Relaxed structures: Sc4In3N7

One point defect at a time was put into Sc4In3N7: Sc vacancy (site 1 of 2); In vacancy (site 2 of 2). The perfect cell has 42 atoms. Its lattice was held, and the atoms relaxed.

Sc4In3N7 (C2/m), relaxed in PBEsol (VASP):
{"group": "C2/m", "cell": {"a": 5.581, "b": 3.222, "c": 18.428, "beta": 95.79}, "sites": [["In", "2a", 0, 0, 0], ["In", "4i", 0.2162, 0.5, 0.1483], ["N", "2d", 0, 0.5, 0.5], ["N", "4i", 0.0742, 0, 0.2228], ["N", "4i", 0.1417, 0.5, 0.9258], ["N", "4i", 0.2132, 0, 0.6398], ["Sc", "4i", 0.07, 0.5, 0.7099], ["Sc", "4i", 0.1434, 0, 0.4301]]}

A neutral Sc vacancy (site 1 of 2) in Sc4In3N7 (C2/m), 42-atom cell, spin-polarized, relaxed in PBEsol (VASP):
41
Lattice="4.8334 -2.7906 0 0 5.5811 0 -1.6111 0.9302 18.3339" pbc="T T T"
N 1.619 -0.935 1.365
N -0.008 1.856 1.364
N 3.222 1.87 1.364
In 3.222 -1.86 2.731
In 1.611 0.93 2.732
In 0 3.721 2.732
N -0.001 0 4.086
N 3.222 0.002 4.086
N 1.609 2.79 4.086
Sc -0.001 1.86 5.346
Sc 3.222 1.861 5.346
Sc 1.611 -0.93 5.354
N 3.22 -1.859 6.594
N 1.611 0.929 6.593
N 0.001 3.722 6.593
Sc -0.012 0.007 7.928
Sc 3.233 0.007 7.928
Sc 1.611 2.778 7.928
N 0 1.861 9.115
N 3.222 1.86 9.115
N 1.611 -0.93 9.151
Sc 3.177 -1.834 10.514
Sc 1.611 0.878 10.513
Sc 0.045 3.747 10.513
N -0.128 0.074 11.636
N 3.351 0.074 11.637
N 1.612 2.642 11.637
Sc 0 1.86 12.972
Sc 3.222 1.86 12.972
N 3.328 -1.922 14.327
N 1.612 1.051 14.327
N -0.104 3.66 14.327
In 0.046 -0.026 15.545
In 3.179 -0.026 15.546
In 1.612 2.841 15.546
N 1.612 -0.93 16.941
N 0 1.86 17.018
N 3.223 1.86 17.018
In -1.603 0.926 18.323
In 1.611 0.939 18.323
In -0.008 3.716 18.323

A neutral In vacancy (site 2 of 2) in Sc4In3N7 (C2/m), 42-atom cell, spin-polarized, relaxed in PBEsol (VASP):
{"group": "C2/m", "cell": {"a": 5.581, "b": 9.667, "c": 18.428, "beta": 95.79}, "sites": [["In", "4g", 0, 0.3333, 0], ["In", "4i", 0.2241, 0.5, 0.1465], ["In", "8j", 0.211, 0.1623, 0.1464], ["N", "2d", 0, 0.5, 0.5], ["N", "4h", 0, 0.1669, 0.5], ["N", "4i", 0.0739, 0, 0.2221], ["N", "4i", 0.1148, 0.5, 0.9218], ["N", "4i", 0.2124, 0, 0.6385], ["N", "8j", 0.0753, 0.3333, 0.2265], ["N", "8j", 0.1535, 0.1796, 0.9218], ["N", "8j", 0.2131, 0.3336, 0.6385], ["Sc", "4i", 0.0671, 0.5, 0.7103], ["Sc", "4i", 0.1431, 0, 0.4297], ["Sc", "8j", 0.0717, 0.1682, 0.7103], ["Sc", "8j", 0.1434, 0.3334, 0.4302]]}
